Tm2Co2Hg (P4/mbm)

The starting structure is that of Tb2Cu2In (P4/mbm), with Tb replaced by Tm, Cu replaced by Co, and In replaced by Hg.

VASP relaxed the atoms and the lattice in PBE, with PBE PAW potentials (Co, Tm_3, Hg), a 520 eV cutoff, Gaussian smearing of 0.1 eV and 4×4×7 k-points along the computed cell's own vectors. The spins are collinear and spin–orbit coupling is left out, so no moment has an orbital part. An atom's moment is the part within a sphere round it, so the atoms' moments needn't add up to the cell's. In a test, such moments on V to Ni lay typically 0.2 to 0.4 μB from measured ordered moments. In a test, a search of spin orders like the one below ended with antiparallel spins for three in four known antiferromagnets, and with parallel ones for seven in eight ferromagnets.

Computing times, on virtual CPUs of a shared server
Method | k-points | Work | Runs | Total CPU time
PBE (VASP) | 4×4×7 | 1 cell of 10 atoms, relaxed | 8 | 7.6 h
A total includes any relaxation, mostly from another method's geometry, and further runs for band edges, spin states, other properties or references, whose cells and meshes can differ.

The 4f electrons of Tm are frozen in the core, as in Tm³⁺, so no computed moment includes theirs. By Hund's rules the free ion has 7 μB, from spin and orbit together, and a crystal's field can lower that. The PBE formation energy is against the pure elements, each relaxed by the same method, and has no fitted corrections. In a test on known compounds, such values lay typically 0.05 eV per atom from measured enthalpies, and over 0.18 in one case of ten. It doesn't show whether the crystal is stable against other compounds.

The crystal is tetragonal (P4/mbm). Its 10-atom cell in JSON:
{"lattice_angstrom": [[7.0369, 0.0, 0.0], [0.0, 7.0369, 0.0], [0.0, 0.0, 3.849]], "species": ["Co", "Co", "Co", "Co", "Tm", "Tm", "Tm", "Tm", "Hg", "Hg"], "fractional": [[0.1139, 0.6139, 0.0], [0.8861, 0.3861, 0.0], [0.6139, 0.8861, 0.0], [0.3861, 0.1139, 0.0], [0.6769, 0.1769, 0.5], [0.3231, 0.8231, 0.5], [0.1769, 0.3231, 0.5], [0.8231, 0.6769, 0.5], [0.5, 0.5, 0.0], [0.0, 0.0, 0.0]]}

Spin moments in μB, without the 4f electrons of Tm, in the same order of atoms:
PBE: 0.80 0.80 0.80 0.80 −0.15 −0.15 −0.15 −0.15 −0.01 −0.01

Property | Method and value
Net spin moment of the 10-atom cell, without the 4f electrons of Tm | PBE gives 2.50 μB
Formation energy | PBE gives −0.275 eV/atom
Volume | PBE gives 19.06 Å³ per atom

In PBE the state given has parallel spins, and no gap or one of under 0.1 eV. Its spins started with sizes of 2.5 μB on Co. The crystal was first relaxed from a start with parallel spins, and two other patterns of signs were then tried at that geometry. The first state is the one given. The nearest other had antiparallel spins that cancel, and lay 7 meV per atom of Co above it. So small a difference leaves the true order open. The relaxation kept the symmetry of the atoms and their starting spins. Any distortions of under 0.02 Å were then averaged out.